Relaxed structures: Ba3SnO

The amount of La in Ba3SnO was varied, by putting it in place of one Ba atom in cells of 40, 20 and 10 atoms. In each cell the atoms and the lattice relaxed.

Ba3SnO (Pm-3m), relaxed in vdW-DF3-opt2 (Quantum ESPRESSO):
{"group": "Pm-3m", "cell": {"a": 5.416}, "sites": [["Ba", "3c", 0, 0.5, 0.5], ["O", "1b", 0.5, 0.5, 0.5], ["Sn", "1a", 0, 0, 0]]}

Ba3SnO (Pm-3m), relaxed in r2SCAN+D3(BJ) (our DFT code):
{"group": "Pm-3m", "cell": {"a": 5.439}, "sites": [["Ba", "3c", 0, 0.5, 0.5], ["O", "1b", 0.5, 0.5, 0.5], ["Sn", "1a", 0, 0, 0]]}

La substituting for Ba in Ba3SnO (Pm-3m), 4.17% La, relaxed in r2SCAN (our DFT code):
40
Lattice="10.8768 0.0003 -0.0005 0.0003 10.9155 0.0003 -0.0005 0.0003 10.915" pbc="T T T"
Sn 5.442 0.014 0.01
Sn 0.001 5.4 0.047
Sn 5.442 5.44 0.01
Sn 0.003 0.054 0.05
La 0.002 2.73 2.714
O 2.409 2.727 2.721
Ba 5.44 2.725 2.728
O 8.473 2.727 2.721
Ba 2.701 5.477 2.724
Ba 8.18 5.476 2.721
Ba 0.003 8.183 2.743
O 2.718 8.185 2.721
Ba 5.442 8.187 2.699
O 8.165 8.185 2.722
Ba 2.698 10.893 2.722
Ba 8.185 10.894 2.724
Sn 5.441 0.013 5.435
Sn 0.003 0.053 5.399
Sn 0 5.403 5.397
Sn 5.441 5.44 5.436
Ba 2.759 8.187 5.448
Ba 8.125 8.181 5.448
Ba 2.692 2.726 5.471
Ba 8.189 2.728 5.47
Ba 2.718 0 8.182
Ba 8.163 -0.001 8.177
Ba 0.003 2.743 8.187
O 2.718 2.727 8.18
Ba 5.441 2.709 8.172
O 8.164 2.726 8.18
Ba 2.757 5.453 8.178
Ba 8.133 5.454 8.186
Ba 0.004 8.163 8.151
O 2.708 8.184 8.18
Ba 5.441 8.201 8.2
O 8.175 8.185 8.179
Ba 2.705 2.729 10.888
Ba 8.175 2.725 10.888
Ba 2.712 8.183 10.91
Ba 8.17 8.19 10.91

La substituting for Ba in Ba3SnO (Pm-3m), 8.33% La, relaxed in r2SCAN (our DFT code):
{"group": "I4/mmm", "cell": {"a": 10.891, "c": 10.816}, "sites": [["Ba", "2b", 0, 0, 0.5], ["Ba", "4c", 0, 0.5, 0], ["Ba", "16n", 0, 0.2518, 0.247], ["La", "2a", 0, 0, 0], ["O", "4d", 0, 0.5, 0.25], ["O", "4e", 0, 0, 0.2234], ["Sn", "8h", 0.2469, 0.2469, 0]]}

La substituting for Ba in Ba3SnO (Pm-3m), 8.33% La, relaxed in PBEsol (our DFT code):
{"group": "I4/mmm", "cell": {"a": 10.723, "c": 10.662}, "sites": [["Ba", "2b", 0, 0, 0.5], ["Ba", "4c", 0, 0.5, 0], ["Ba", "16n", 0, 0.2516, 0.2477], ["La", "2a", 0, 0, 0], ["O", "4d", 0, 0.5, 0.25], ["O", "4e", 0, 0, 0.2238], ["Sn", "8h", 0.2467, 0.2467, 0]]}

La substituting for Ba in Ba3SnO (Pm-3m), 8.33% La, relaxed in r2SCAN+D3(BJ) (our DFT code):
{"group": "I4/mmm", "cell": {"a": 10.829, "c": 10.757}, "sites": [["Ba", "2b", 0, 0, 0.5], ["Ba", "4c", 0, 0.5, 0], ["Ba", "16n", 0, 0.2517, 0.2476], ["La", "2a", 0, 0, 0], ["O", "4d", 0, 0.5, 0.25], ["O", "4e", 0, 0, 0.2245], ["Sn", "8h", 0.2467, 0.2467, 0]]}

La substituting for Ba in Ba3SnO (Pm-3m), 16.7% La, relaxed in r2SCAN (our DFT code):
10
Lattice="5.3103 -0.0003 5.4389 0 5.4501 5.4386 -5.3103 -0.0003 5.4389" pbc="T T T"
Ba -2.405 2.714 5.42
Ba 2.438 2.714 5.42
Sn -5.294 0.07 5.513
O -2.902 2.715 8.139
O 2.935 2.715 8.139
Ba -2.641 5.44 8.179
Ba 2.674 5.44 8.179
Ba 0.017 2.718 8.369
Sn 0.017 5.359 10.948
La 0.017 2.711 13.282

La substituting for Ba in Ba3SnO (Pm-3m), 16.7% La, relaxed in PBEsol (our DFT code):
10
Lattice="5.2388 0.0009 5.3505 0 5.3546 5.3514 -5.2388 0.0009 5.3505" pbc="T T T"
Ba -2.48 2.668 5.339
Ba 2.512 2.668 5.339
Sn -5.222 0.04 5.402
O -2.849 2.668 8.012
O 2.882 2.668 8.012
Ba -2.604 5.345 8.044
Ba 2.637 5.345 8.044
Ba 0.016 2.669 8.127
Sn 0.016 5.298 10.753
La 0.016 2.667 13.198

La substituting for Ba in Ba3SnO (Pm-3m), 16.7% La, relaxed in vdW-DF3-opt2 (Quantum ESPRESSO):
10
Lattice="5.256 -0.0001 5.3863 0 5.4008 5.3863 -5.256 -0.0001 5.3863" pbc="T T T"
Ba -2.395 2.69 5.37
Ba 2.428 2.69 5.37
Sn -5.24 0.063 5.452
O -2.843 2.69 8.059
O 2.876 2.69 8.059
Ba -2.611 5.391 8.102
Ba 2.644 5.391 8.102
Ba 0.016 2.69 8.27
Sn 0.016 5.316 10.839
La 0.016 2.691 13.178

La substituting for Ba in Ba3SnO (Pm-3m), 16.7% La, relaxed in r2SCAN+D3(BJ) (our DFT code):
10
Lattice="5.2857 0.0011 5.4066 0 5.4184 5.4077 -5.2857 0.0011 5.4066" pbc="T T T"
Ba -2.408 2.7 5.39
Ba 2.442 2.7 5.39
Sn -5.269 0.067 5.471
O -2.88 2.7 8.092
O 2.913 2.7 8.092
Ba -2.627 5.408 8.133
Ba 2.66 5.408 8.133
Ba 0.017 2.7 8.303
Sn 0.017 5.336 10.882
La 0.017 2.7 13.224

La substituting for Ba in Ba3SnO (Pm-3m), 16.7% La, relaxed in HSE06 (our DFT code):
10
Lattice="5.2931 0.0008 5.4382 0 5.4616 5.439 -5.2931 0.0008 5.4382" pbc="T T T"
Ba -2.362 2.721 5.417
Ba 2.395 2.721 5.417
Sn -5.277 0.084 5.521
O -2.909 2.722 8.139
O 2.942 2.722 8.139
Ba -2.634 5.452 8.172
Ba 2.667 5.452 8.172
Ba 0.017 2.726 8.41
Sn 0.017 5.359 10.957
La 0.017 2.718 13.239
